Ti3NbC2N2 (Pmm2)

This crystal was derived from Ta3NbC2N2 (Pmm2; itself made from TaN by substitution) by replacing Ta by Ti.

Method
Structure relaxed by r2SCAN in our DFT code. Also run on that structure: the hybrid HSE06 (our DFT code). Relaxed separately: PBEsol (our DFT code).

Computing times, on virtual CPUs of a shared AMD EPYC server
Method | k-points | One run
r2SCAN (our DFT code) | 12×12×3 | 2.4 min on 1 CPU
PBEsol (our DFT code) | 12×12×3 | 1.9 min on 1 CPU
r2SCAN-L (VASP) | 12×12×3 | not given
LAK (VASP) | 12×12×3 | not given
HSE06 (our DFT code) | 10×10×3 | 5 min on 6 CPUs
One run is the wall time to compute the 8-atom cell from scratch, at fixed geometry with those k-points, plus any analysis of its bands, orbitals and charges, which differs between methods.

r2SCAN tends to overstate a metal's moments. The formation energy's elemental references include diamond-cubic C. HSE06 tends to make a metal's bands too wide and its moments too large, so a GGA is often nearer to measurement. The density of states is a broadened average over interpolated bands, and can be 20% or more from the value at the Fermi level itself. The spins were started parallel, and another order may lie lower.

Properties
Formation energy (eV/atom): r2SCAN gives −0.904, PBEsol gives −0.847
Spin moment per atom (μB): r2SCAN gives 0.20, HSE06 gives 0.22, PBEsol gives 0.05
Volume per atom (Å³): r2SCAN gives 10.52, PBEsol gives 10.28
Density of states at E_F (states/eV per atom): r2SCAN gives 0.35, HSE06 gives 0.18, PBEsol gives 0.68
Highest phonon at Γ (cm⁻¹): PBEsol gives 587

It has no band gap in r2SCAN, and the states at the Fermi level are mainly Ti d and Nb d. It has none in HSE06 either.

Stability
At 0 K, PBEsol finds it unstable, with imaginary vibration at the zone centre (down to 52i cm⁻¹).

Structure
data_Ti3NbC2N2
_symmetry_space_group_name_H-M 'Pmm2'
_symmetry_Int_Tables_number 25
_cell_length_a 2.743
_cell_length_b 2.975
_cell_length_c 10.313
_cell_angle_alpha 90
_cell_angle_beta 90
_cell_angle_gamma 90
loop_
_atom_site_label
_atom_site_fract_x
_atom_site_fract_y
_atom_site_fract_z
C1 0 0.5 0.9093
C2 0 0 0.1668
N1 0 0 0.665
N2 0 0.5 0.4241
Nb1 0.5 0.5 0.2565
Ti1 0.5 0 0.9972
Ti2 0.5 0.5 0.744
Ti3 0.5 0 0.5037